Relaxed structures: MoSiC2

In MoSiC2, every Mo atom was replaced by Ti, Nb, Ta or W. Each began in the structure of MoSiC2, and the atoms and the lattice relaxed within its symmetry.

MoSiC2 (P3m1), unstable to distortion according to a learned potential, relaxed in PBE (GPAW):
{"group": "P3m1", "cell": {"a": 3.126, "c": 11.047}, "sites": [["C", "1a", 0, 0, 0.7739], ["C", "1b", "1/3", "2/3", 0.0016], ["C", "1b", "1/3", "2/3", 0.5083], ["C", "1c", "2/3", "1/3", 0.2313], ["Mo", "1b", "1/3", "2/3", 0.6884], ["Mo", "1c", "2/3", "1/3", 0.4233], ["Si", "1a", 0, 0, 0.9472], ["Si", "1b", "1/3", "2/3", 0.1779]]}

TaSiC2 (P3m1), relaxed in PBE (GPAW):
{"group": "P3m1", "cell": {"a": 3.241, "c": 10.961}, "sites": [["C", "1a", 0, 0, 0.7747], ["C", "1b", "1/3", "2/3", 0.0008], ["C", "1b", "1/3", "2/3", 0.5028], ["C", "1c", "2/3", "1/3", 0.2294], ["Si", "1a", 0, 0, 0.9471], ["Si", "1b", "1/3", "2/3", 0.1779], ["Ta", "1b", "1/3", "2/3", 0.6921], ["Ta", "1c", "2/3", "1/3", 0.4272]]}

TiSiC2 (P3m1), held on the lattice of MoSiC2, relaxed in PBE (GPAW):
{"group": "P3m1", "cell": {"a": 3.126, "c": 11.045}, "sites": [["C", "1a", 0, 0, 0.7709], ["C", "1b", "1/3", "2/3", 0.001], ["C", "1b", "1/3", "2/3", 0.5026], ["C", "1c", "2/3", "1/3", 0.2335], ["Si", "1a", 0, 0, 0.9441], ["Si", "1b", "1/3", "2/3", 0.1792], ["Ti", "1b", "1/3", "2/3", 0.6932], ["Ti", "1c", "2/3", "1/3", 0.4277]]}
